Relaxed structures: Ga2AlSb3

The amount of Mg in Ga2AlSb3 was varied, by putting it in place of one Ga atom (site 1 of 2) in cells of 48, 24 and 12 atoms. In each cell the atoms and the lattice relaxed.

Ga2AlSb3 (C2221), relaxed in LDA (GPAW):
{"group": "C222_1", "cell": {"a": 6.063, "b": 18.189, "c": 6.064}, "sites": [["Al", "4b", 0, 0.4163, 0.75], ["Ga", "4b", 0, 0.0836, 0.75], ["Ga", "4b", 0, 0.2496, 0.25], ["Sb", "4a", 0.2478, 0, 0.5], ["Sb", "8c", 0.2492, 0.1671, 0.9979]]}

Mg substituting for Ga (site 1 of 2) in Ga2AlSb3 (C2221), 6.25% Mg, relaxed in r2SCAN (our DFT code):
48
Lattice="3.0827 9.2337 -6.1586 3.0827 -9.2337 -6.1586 -12.3266 0 0.0021" pbc="T T T"
Sb -1.59 -0.06 -12.256
Ga -0.029 -1.568 -10.758
Ga -6.165 -1.538 -10.777
Al -3.104 1.515 -10.768
Al 3.107 1.575 -10.754
Sb 4.596 -3.058 -9.255
Sb 1.527 0.007 -9.26
Sb -1.55 3.091 -9.251
Sb -1.533 -3.118 -9.219
Sb -4.651 -0.001 -9.211
Sb -7.66 3.08 -9.196
Ga -6.182 -4.609 -7.746
Al -3.08 -1.556 -7.697
Al 3.083 -1.504 -7.698
Ga -6.147 1.542 -7.655
Ga -0.014 1.542 -7.739
Ga -3.08 4.619 -7.697
Ga 3.083 4.601 -7.698
Ga 0.022 -4.609 -7.648
Sb 1.548 -9.22 -6.154
Sb -7.701 -6.146 -6.174
Sb -4.628 -3.118 -6.175
Sb -1.51 -0.001 -6.183
Sb 1.5 3.08 -6.198
Sb -7.728 6.151 -6.163
Sb -1.552 6.162 -6.152
Sb -1.49 -6.112 -6.11
Sb 1.57 -3.058 -6.142
Sb -7.688 0.007 -6.134
Sb -4.611 3.091 -6.143
Ga -9.23 -4.62 -4.61
Ga -3.057 -4.61 -4.611
Ga -6.131 -1.568 -4.636
Ga 0.004 -1.538 -4.617
Al -3.057 1.515 -4.626
Al -9.268 1.575 -4.64
Ga -6.186 4.624 -4.625
Ga -0.013 4.614 -4.625
Sb -7.691 -3.072 -3.084
Sb -1.515 -3.083 -3.073
Sb -4.571 -0.06 -3.138
Sb 1.535 0.014 -3.084
Sb -7.753 3.122 -3.125
Sb -1.542 3.088 -3.062
Al -3.066 -1.546 -1.55
Al -9.26 -1.546 -1.526
Mg -6.163 1.523 -1.538
Ga 0 1.546 -1.54

Mg substituting for Ga (site 1 of 2) in Ga2AlSb3 (C2221), 6.25% Mg, relaxed in PBEsol (our DFT code):
48
Lattice="3.072 9.2018 -6.1365 3.072 -9.2018 -6.1365 -12.2794 0 0.0042" pbc="T T T"
Sb -1.581 -0.062 -12.209
Ga -0.027 -1.567 -10.716
Ga -6.139 -1.533 -10.737
Al -3.093 1.511 -10.729
Al 3.099 1.57 -10.712
Sb -1.524 -3.11 -9.184
Sb 4.579 -3.047 -9.224
Sb -4.635 0 -9.175
Sb 1.52 0.007 -9.23
Sb -7.625 3.069 -9.157
Sb -1.544 3.083 -9.218
Ga -6.159 -4.592 -7.719
Al -3.067 -1.551 -7.668
Al 3.072 -1.495 -7.67
Ga -0.015 1.537 -7.715
Ga -3.067 4.605 -7.668
Ga 3.072 4.583 -7.67
Ga 0.025 -4.592 -7.617
Ga -6.12 1.537 -7.621
Sb -7.671 -6.122 -6.153
Sb -4.61 -3.11 -6.153
Sb -1.5 0 -6.161
Sb 1.491 3.069 -6.179
Sb 1.545 -9.186 -6.13
Sb -1.485 -6.09 -6.088
Sb 1.566 -3.047 -6.117
Sb -7.654 0.007 -6.107
Sb -4.591 3.083 -6.118
Sb -7.699 6.129 -6.139
Sb -1.545 6.14 -6.127
Ga -9.194 -4.606 -4.592
Ga -3.046 -4.593 -4.592
Ga -6.107 -1.567 -4.621
Ga 0.004 -1.533 -4.6
Al -3.041 1.511 -4.608
Al -9.233 1.57 -4.624
Ga -6.161 4.609 -4.608
Ga -0.012 4.596 -4.608
Sb -7.661 -3.062 -3.073
Sb -1.508 -3.073 -3.061
Sb -4.554 -0.062 -3.128
Sb 1.528 0.016 -3.074
Sb -7.721 3.112 -3.112
Sb -1.536 3.08 -3.047
Al -9.226 -1.54 -1.522
Al -3.052 -1.54 -1.541
Mg -6.139 1.514 -1.532
Ga 0.001 1.541 -1.534

Mg substituting for Ga (site 1 of 2) in Ga2AlSb3 (C2221), 12.5% Mg, relaxed in r2SCAN (our DFT code):
24
Lattice="6.1387 -0.0118 6.1565 -6.1508 0.013 6.1686 3.0909 -9.3263 -0.0039" pbc="T T T"
Ga 0.021 -1.577 1.506
Sb 1.567 -0.09 3.04
Sb 1.508 -6.121 3.056
Sb -1.552 -3.051 3.09
Mg 3.083 -7.786 4.599
Ga 6.169 -4.71 4.628
Ga -0.023 -4.623 4.604
Al 3.095 -1.594 4.601
Al -3.088 -1.507 4.637
Sb -4.611 -3.101 6.128
Sb 7.698 -9.329 6.158
Sb -1.529 -6.206 6.159
Sb 4.632 -6.153 6.202
Sb 1.53 -3.113 6.183
Sb -1.556 -0.057 6.226
Al 0.006 -7.804 7.7
Al 6.154 -7.737 7.695
Ga 3.086 -4.65 7.726
Ga -3.088 -4.639 7.675
Ga -0.017 -1.578 7.733
Sb 4.606 -9.305 9.233
Sb 1.543 -6.23 9.245
Sb -1.511 -3.163 9.258
Ga 3.077 -7.767 10.78

Mg substituting for Ga (site 1 of 2) in Ga2AlSb3 (C2221), 12.5% Mg, relaxed in PBEsol (our DFT code):
24
Lattice="6.126 -0.016 6.1422 -6.1297 0.0167 6.1459 3.0885 -9.2774 -0.0015" pbc="T T T"
Ga 0.021 -1.571 1.496
Sb 1.566 -0.098 3.03
Sb 1.511 -6.086 3.053
Sb -1.544 -3.032 3.078
Mg 3.081 -7.748 4.579
Ga 6.157 -4.693 4.619
Ga -0.019 -4.592 4.589
Al 3.095 -1.588 4.591
Al -3.076 -1.491 4.619
Sb 7.688 -9.281 6.149
Sb -1.517 -6.169 6.139
Sb -4.593 -3.084 6.104
Sb 4.619 -6.129 6.185
Sb 1.532 -3.099 6.168
Sb -1.541 -0.059 6.212
Ga -3.072 -4.609 7.648
Al 0.015 -7.759 7.676
Al 6.149 -7.69 7.676
Ga 3.085 -4.627 7.706
Ga -0.006 -1.573 7.715
Sb 4.605 -9.253 9.208
Sb 1.55 -6.198 9.22
Sb -1.497 -3.151 9.23
Ga 3.08 -7.726 10.751

Mg substituting for Ga (site 1 of 2) in Ga2AlSb3 (C2221), 25% Mg, relaxed in r2SCAN (our DFT code):
12
Lattice="-6.1489 0 0.0055 0.0056 0 -6.1636 -3.0745 -9.4291 0.0028" pbc="T T T"
Sb -7.65 -6.21 -6.117
Sb -1.561 -0.068 -6.104
Al -6.145 -7.852 -4.617
Ga -3.07 -4.679 -4.62
Ga -6.145 -1.616 -4.617
Sb -4.64 -6.21 -3.117
Sb -1.53 -3.147 -3.054
Sb -4.579 -0.068 -3.136
Mg -3.073 -7.87 -1.538
Ga -6.148 -4.716 -1.535
Al -3.073 -1.564 -1.538
Sb -4.617 -3.147 -0.022

Mg substituting for Ga (site 1 of 2) in Ga2AlSb3 (C2221), 25% Mg, relaxed in PBEsol (our DFT code):
12
Lattice="-6.1156 0 0.0039 0.0039 0 -6.1398 -3.0578 -9.4087 0.0019" pbc="T T T"
Sb -7.614 -6.194 -6.096
Sb -1.553 -0.07 -6.075
Al -6.113 -7.83 -4.601
Ga -3.055 -4.663 -4.603
Ga -6.113 -1.62 -4.601
Sb -4.612 -6.194 -3.106
Sb -4.557 -0.07 -3.131
Sb -1.521 -3.141 -3.04
Mg -3.057 -7.855 -1.533
Ga -6.115 -4.708 -1.531
Al -3.057 -1.557 -1.533
Sb -4.592 -3.141 -0.026

Mg substituting for Ga (site 1 of 2) in Ga2AlSb3 (C2221), 25% Mg, relaxed in LDA (GPAW):
12
Lattice="-6.0506 0 0.0049 0.005 0 -6.0722 -3.0253 -9.309 0.0025" pbc="T T T"
Sb -7.533 -6.13 -6.029
Sb -1.531 -0.067 -6.01
Ga -3.022 -4.616 -4.552
Al -6.047 -7.749 -4.549
Ga -6.047 -1.602 -4.549
Sb -4.561 -6.13 -3.069
Sb -4.513 -0.067 -3.093
Sb -1.505 -3.109 -3.008
Mg -3.024 -7.77 -1.516
Ga -6.049 -4.657 -1.513
Al -3.024 -1.542 -1.516
Sb -4.544 -3.109 -0.023
